Relaxed structures: Mg5ZnO6

One point defect at a time was put into Mg5ZnO6: Mg vacancy (site 1 of 2); Zn-on-Mg antisite (site 1 of 2); Mg-on-Zn antisite. The perfect cell has 48 atoms. Its lattice was held, and the atoms relaxed.

A neutral Mg vacancy (site 1 of 2) in Mg5ZnO6 (R32), 48-atom cell, spin-polarized, relaxed in r2SCAN:
{"group": "R3", "cell": {"a": 12.046, "c": 12.656}, "sites": [["Mg", "3a", 0, 0, 0.6649], ["Mg", "9b", 0.0003, 0.3349, 0.1667], ["Mg", "9b", 0.0008, 0.835, 0.1735], ["Mg", "9b", 0.0017, 0.5023, 0.3353], ["Mg", "9b", 0.0018, 0.8405, 0.4898], ["Mg", "9b", 0.002, 0.5002, 0.6653], ["Mg", "9b", 0.1656, 0.6675, 0.5003], ["O", "3a", 0, 0, 0.1548], ["O", "3a", 0, 0, 0.5088], ["O", "3a", 0, 0, 0.838], ["O", "9b", 0.0004, 0.499, 0.5002], ["O", "9b", 0.0005, 0.3349, 0.3336], ["O", "9b", 0.0007, 0.5004, 0.1703], ["O", "9b", 0.0009, 0.8358, 0.6705], ["O", "9b", 0.0021, 0.8172, 0.3313], ["O", "9b", 0.1657, 0.1652, 0.0006], ["O", "9b", 0.1666, 0.3358, 0.1642], ["Zn", "3a", 0, 0, 0.9985], ["Zn", "9b", 0.1688, 0.831, 0.3316]]}

A neutral Mg vacancy (site 1 of 2) in Mg5ZnO6 (R32), 48-atom cell, spin-polarized, relaxed in PBEsol:
{"group": "R3", "cell": {"a": 12.069, "c": 12.681}, "sites": [["Mg", "3a", 0, 0, 0.6652], ["Mg", "9b", 0.0005, 0.3351, 0.1667], ["Mg", "9b", 0.0013, 0.836, 0.1734], ["Mg", "9b", 0.0016, 0.5023, 0.3356], ["Mg", "9b", 0.0017, 0.8401, 0.49], ["Mg", "9b", 0.0018, 0.5002, 0.6652], ["Mg", "9b", 0.1656, 0.6676, 0.5005], ["O", "3a", 0, 0, 0.1547], ["O", "3a", 0, 0, 0.5087], ["O", "3a", 0, 0, 0.8377], ["O", "9b", 0.0001, 0.4988, 0.5001], ["O", "9b", 0.0004, 0.8354, 0.6704], ["O", "9b", 0.0005, 0.3322, 0.667], ["O", "9b", 0.0008, 0.5005, 0.1706], ["O", "9b", 0.0027, 0.8175, 0.3315], ["O", "9b", 0.1658, 0.1654, 0.0003], ["O", "9b", 0.1667, 0.3358, 0.1639], ["Zn", "3a", 0, 0, 0.9988], ["Zn", "9b", 0.1689, 0.8311, 0.3315]]}

A neutral Zn-on-Mg antisite (site 1 of 2) in Mg5ZnO6 (R32), 48-atom cell, relaxed in r2SCAN:
{"group": "R3", "cell": {"a": 12.046, "c": 12.656}, "sites": [["Mg", "3a", 0, 0, 0.6667], ["Mg", "9b", 0, 0.3324, 0.5], ["Mg", "9b", 0.0002, 0.8331, 0.4999], ["Mg", "9b", 0.0013, 0.8348, 0.1666], ["Mg", "9b", 0.1663, 0.3335, 0.9988], ["Mg", "9b", 0.1665, 0.833, 0.6679], ["Mg", "9b", 0.167, 0.6674, 0.5002], ["O", "3a", 0, 0, 0.1669], ["O", "3a", 0, 0, 0.5031], ["O", "3a", 0, 0, 0.8301], ["O", "9b", 0.0002, 0.8328, 0.3332], ["O", "9b", 0.0002, 0.5001, 0.1703], ["O", "9b", 0.0003, 0.8335, 0.6672], ["O", "9b", 0.0004, 0.8328, 0.9996], ["O", "9b", 0.0005, 0.3336, "2/3"], ["O", "9b", 0.1668, 0.3339, 0.8334], ["O", "9b", 0.1669, 0.3337, 0.163], ["Zn", "3a", 0, 0, 0.3345], ["Zn", "3a", 0, 0, 0.9988], ["Zn", "9b", 0.1665, 0.3341, 0.3333]]}

A neutral Zn-on-Mg antisite (site 1 of 2) in Mg5ZnO6 (R32), 48-atom cell, relaxed in PBEsol:
{"group": "R3", "cell": {"a": 12.069, "c": 12.681}, "sites": [["Mg", "3a", 0, 0, 0.6667], ["Mg", "9b", 0, 0.3321, 0.5], ["Mg", "9b", 0.0003, 0.8331, 0.4998], ["Mg", "9b", 0.0017, 0.8352, 0.1667], ["Mg", "9b", 0.1664, 0.3337, 0.9986], ["Mg", "9b", 0.1665, 0.8329, 0.668], ["Mg", "9b", 0.1671, 0.1662, 0.8335], ["O", "3a", 0, 0, 0.1671], ["O", "3a", 0, 0, 0.5031], ["O", "3a", 0, 0, 0.8298], ["O", "9b", 0.0001, 0.3331, 0.6667], ["O", "9b", 0.0002, 0.5001, 0.1705], ["O", "9b", 0.0005, 0.8333, 0.9996], ["O", "9b", 0.0008, 0.8333, 0.3332], ["O", "9b", 0.1665, 0.6668, 0.3339], ["O", "9b", 0.1669, 0.8331, 0.1627], ["O", "9b", 0.1669, 0.334, 0.8334], ["Zn", "3a", 0, 0, 0.3346], ["Zn", "3a", 0, 0, 0.9987], ["Zn", "9b", 0.1665, 0.3342, 0.3333]]}

A neutral Mg-on-Zn antisite in Mg5ZnO6 (R32), 48-atom cell, relaxed in r2SCAN:
{"group": "R32", "cell": {"a": 12.046, "c": 12.656}, "sites": [["Mg", "3a", 0, 0, 0], ["Mg", "6c", 0, 0, 0.3332], ["Mg", "9e", 0, 0.3324, 0.5], ["Mg", "9e", 0, 0.833, 0.5], ["Mg", "18f", 0.0001, 0.5005, 0.6655], ["Mg", "18f", 0.0011, 0.8337, 0.1666], ["O", "3b", 0, 0, 0.5], ["O", "6c", 0, 0, 0.1668], ["O", "9d", 0, 0.3328, 0], ["O", "9d", 0, 0.8337, 0], ["O", "9e", 0, 0.5, 0.5], ["O", "18f", 0.0001, 0.8338, 0.6672], ["O", "18f", 0.0005, 0.5003, 0.1702], ["Zn", "9d", 0, 0.4997, 0]]}

A neutral Mg-on-Zn antisite in Mg5ZnO6 (R32), 48-atom cell, relaxed in PBEsol:
{"group": "R32", "cell": {"a": 12.069, "c": 12.681}, "sites": [["Mg", "3a", 0, 0, 0], ["Mg", "6c", 0, 0, 0.3332], ["Mg", "9e", 0, 0.3322, 0.5], ["Mg", "9e", 0, 0.8328, 0.5], ["Mg", "18f", 0, 0.5005, 0.6653], ["Mg", "18f", 0.0013, 0.8338, 0.1666], ["O", "3b", 0, 0, 0.5], ["O", "6c", 0, 0, 0.1669], ["O", "9d", 0, 0.3332, 0], ["O", "9d", 0, 0.8337, 0], ["O", "9e", 0, 0.5, 0.5], ["O", "18f", 0.0005, 0.8338, 0.3328], ["O", "18f", 0.0006, 0.5003, 0.1705], ["Zn", "9d", 0, 0.4997, 0]]}
